Relaxed structures: AgAu4Pd

Hydrostatic pressure was applied to AgAu4Pd. The atoms and the lattice relaxed at each pressure.

AgAu4Pd (P-6m2), at 3 GPa, relaxed in PBEsol (GPAW):
{"group": "P-6m2", "cell": {"a": 4.587, "c": 5.494}, "sites": [["Ag", "1b", 0, 0, 0.5], ["Au", "1a", 0, 0, 0], ["Au", "1d", "1/3", "2/3", 0.5], ["Au", "2i", "2/3", "1/3", 0.2488], ["Pd", "1c", "1/3", "2/3", 0]]}

AgAu4Pd (P-6m2), at 6 GPa, relaxed in PBEsol (GPAW):
{"group": "P-6m2", "cell": {"a": 4.562, "c": 5.465}, "sites": [["Ag", "1b", 0, 0, 0.5], ["Au", "1a", 0, 0, 0], ["Au", "1d", "1/3", "2/3", 0.5], ["Au", "2i", "2/3", "1/3", 0.2488], ["Pd", "1c", "1/3", "2/3", 0]]}

AgAu4Pd (P-6m2), at 9 GPa, relaxed in PBEsol (GPAW):
{"group": "P-6m2", "cell": {"a": 4.539, "c": 5.438}, "sites": [["Ag", "1b", 0, 0, 0.5], ["Au", "1a", 0, 0, 0], ["Au", "1d", "1/3", "2/3", 0.5], ["Au", "2i", "2/3", "1/3", 0.2489], ["Pd", "1c", "1/3", "2/3", 0]]}

AgAu4Pd (P-6m2), at 12 GPa, relaxed in PBEsol (GPAW):
{"group": "P-6m2", "cell": {"a": 4.518, "c": 5.414}, "sites": [["Ag", "1b", 0, 0, 0.5], ["Au", "1a", 0, 0, 0], ["Au", "1d", "1/3", "2/3", 0.5], ["Au", "2i", "2/3", "1/3", 0.249], ["Pd", "1c", "1/3", "2/3", 0]]}
